Crystal record: Ti3Pt (Pm-3m)

Ti3Pt was built from Mn3Pt (Pm-3m) by replacing Mn by Ti.

The geometry is from PBEsol (GPAW, 550 eV cutoff) under symmetry constraints. Single-point runs followed with the hybrid HSE06 (VASP). Values from the machine-learned potential SevenNet-l3i5 and r2SCAN (VASP) follow a separate relaxation.

Computing times, on virtual CPUs of a shared Intel Xeon server
Method | k-points | One run
PBEsol (GPAW) | 10×10×10 | 49 s on 2 CPUs
r2SCAN (VASP) | 10×10×10 | not given
rMS-RPBEl (VASP) | 10×10×10 | not given
HSE06 (VASP) | 8×8×8 | not given
RPA@PBEsol (VASP) | n/a | not given
SevenNet-l3i5 | n/a | under 1 s on 1 CPU
PBEsol+DMFT (w2dynamics) | 16×16×16 | not given
One run is the wall time to compute the 4-atom cell from scratch, at fixed geometry with those k-points, plus any analysis of its bands, orbitals and charges, which differs between methods. HSE06 (VASP) takes its exact exchange from every second k-point along each axis. The RPA's time for a cell covers about twenty starts of its program, on the primitive cell and several k-meshes, which count as one run. DMFT's k-points and times are for primitive cells, which can have fewer atoms, and one run covers its bands and all the iterations of its loop.

A machine-learned potential finds that this structure, once disturbed, distorts and gains at least 17 meV per atom. The Fermi velocity is from interpolated bands, which at times puts it 10 to 20% too low. HSE06 tends to make a metal's bands too wide and its moments too large, so a GGA is often nearer to measurement. The density of states is a broadened average over interpolated bands, and can be 20% or more from the value at the Fermi level itself.

{"space_group": "Pm-3m (No. 221)", "abc_angstrom": [3.976, 3.976, 3.976], "angles": [90, 90, 90], "sites": [["Ti", "3c", 0, 0.5, 0.5], ["Pt", "1a", 0, 0, 0]]}

At 0 K, PBEsol in the program VASP finds no imaginary vibration at the zone centre, though SevenNet-l3i5 finds almost no stiffness against one strain. The RPA's numerical error is about 5 meV per atom in a crystal with a clear gap and 15 in one without (40 in a magnetic metal), or at times three times that, so it doesn't resolve smaller differences. In RPA@PBEsol (VASP), at the PBEsol geometry and so with some strain energy, this crystal's formation energy from the elements is −0.487 eV/atom.

Property | PBEsol | HSE06 | SevenNet-l3i5 | r2SCAN
Formation energy (eV/atom) | −0.486 | n/a | −0.567 | −0.541
Volume per atom (Å³) | 15.71 | n/a | 16.45 | 16.16
Density of states at E_F (states/eV per atom) | 1.58 | 0.71 | n/a | 1.38
Highest phonon at Γ (cm⁻¹) | n/a | n/a | 145 | 297
Mean Fermi velocity (10⁵ m/s) | 2.4 | 2.8 | n/a | 2.2

It has no band gap in PBEsol, and the states at the Fermi level are mainly Ti d. It has none in HSE06 either. Dynamical mean-field theory (PBEsol+DMFT in w2dynamics; U = 3.7 eV and J = 0.57 eV on Ti d) describes the paramagnet at 600 K. Such results depend on U and J. The paramagnet is a Fermi liquid. It has a mass enhancement of 1.2 and no large unscreened d moment.

A sample of this composition has been made, with a cell that fits Pm-3n (quoted by Biggs et al., 2004).